Relaxed structures: NdOF

Films of NdOF with (0001) faces were cut to different thicknesses. Each has the bulk's composition, and bare surfaces. The in-plane lattice was held at the bulk's, and all atoms relaxed.

NdOF (R-3m), spin-polarized, relaxed in PBEsol:
{"group": "R-3m", "cell": {"a": 3.912, "c": 19.495}, "sites": [["F", "6c", 0, 0, 0.3712], ["Nd", "6c", 0, 0, 0.2417], ["O", "6c", 0, 0, 0.1231]]}

NdOF (R-3m), spin-polarized, relaxed in r2SCAN:
{"group": "R-3m", "cell": {"a": 3.951, "c": 19.628}, "sites": [["F", "6c", 0, 0, 0.3708], ["Nd", "6c", 0, 0, 0.2419], ["O", "6c", 0, 0, 0.1227]]}

The (0001) surface of NdOF (R-3m), 6.5 Å film, spin-polarized, relaxed in PBEsol:
6
Lattice="3.9115 0 0 -1.9558 3.3875 0 0 0 17.7999" pbc="T T F"
O 1.956 1.129 6.559
Nd 0 0 7.144
F 0 2.258 8.226
F 0 0 9.574
Nd 0 2.258 10.656
O 1.956 1.129 11.241

The (0001) surface of NdOF (R-3m), 6.5 Å film, spin-polarized, relaxed in r2SCAN:
6
Lattice="3.9504 0 0 -1.9752 3.4211 0 0 0 17.7999" pbc="T T F"
O 1.975 1.14 6.555
Nd 0 0 7.134
F 0 2.281 8.232
F 0 0 9.568
Nd 0 2.281 10.666
O 1.975 1.14 11.245

The (0001) surface of NdOF (R-3m), 19.5 Å film, spin-polarized, relaxed in r2SCAN:
18
Lattice="3.9504 0 0 -1.9752 3.4211 0 0 0 30.7965" pbc="T T F"
O 1.975 1.14 6.518
Nd 0 0 7.085
F 0 2.281 8.16
F 0 0 9.569
Nd 0 2.281 10.647
O 1.975 1.14 11.259
O 0 2.281 12.992
Nd 1.975 1.14 13.604
F 0 0 14.663
F 1.975 1.14 16.134
Nd 0 0 17.192
O 0 2.281 17.805
O 0 0 19.537
Nd 0 2.281 20.149
F 1.975 1.14 21.227
F 0 2.281 22.636
Nd 1.975 1.14 23.711
O 0 0 24.279
